Relaxed structures: Mg6LaCu

In Mg6LaCu at 1.5 GPa, every Cu atom was replaced by Pd, Ag or Pt. Each began in the structure of Mg6LaCu, and the atoms and the lattice relaxed at 1.5 GPa within its symmetry.

Mg6LaCu (Amm2), at 1.5 GPa, relaxed in PBE (VASP):
{"group": "Amm2", "cell": {"a": 4.81, "b": 6.171, "c": 12.404}, "sites": [["Cu", "2a", 0, 0, 0.8704], ["La", "2b", 0.5, 0, 0.7039], ["Mg", "2a", 0, 0, 0.3031], ["Mg", "2b", 0.5, 0, 0.144], ["Mg", "4d", 0, 0.2475, 0.5603], ["Mg", "4e", 0.5, 0.2463, 0.429]]}

Mg6LaPd (Amm2), at 1.5 GPa, relaxed in PBE (VASP):
{"group": "Amm2", "cell": {"a": 4.774, "b": 6.119, "c": 12.621}, "sites": [["La", "2b", 0.5, 0, 0.709], ["Mg", "2a", 0, 0, 0.3031], ["Mg", "2b", 0.5, 0, 0.1412], ["Mg", "4d", 0, 0.2484, 0.5578], ["Mg", "4e", 0.5, 0.2459, 0.4292], ["Pd", "2a", 0, 0, 0.8729]]}

Mg6LaAg (Amm2), at 1.5 GPa, relaxed in PBE (VASP):
{"group": "Amm2", "cell": {"a": 4.906, "b": 6.23, "c": 12.444}, "sites": [["Ag", "2a", 0, 0, 0.8684], ["La", "2b", 0.5, 0, 0.6995], ["Mg", "2a", 0, 0, 0.3016], ["Mg", "2b", 0.5, 0, 0.1438], ["Mg", "4d", 0, 0.2459, 0.5635], ["Mg", "4e", 0.5, 0.2431, 0.4299]]}

Mg6LaPt (Amm2), at 1.5 GPa, relaxed in PBE (VASP):
{"group": "Amm2", "cell": {"a": 4.613, "b": 6.075, "c": 13.107}, "sites": [["La", "2b", 0.5, 0, 0.7159], ["Mg", "2a", 0, 0, 0.3022], ["Mg", "2b", 0.5, 0, 0.1383], ["Mg", "4d", 0, 0.2461, 0.5559], ["Mg", "4e", 0.5, 0.2486, 0.4277], ["Pt", "2a", 0, 0, 0.8766]]}
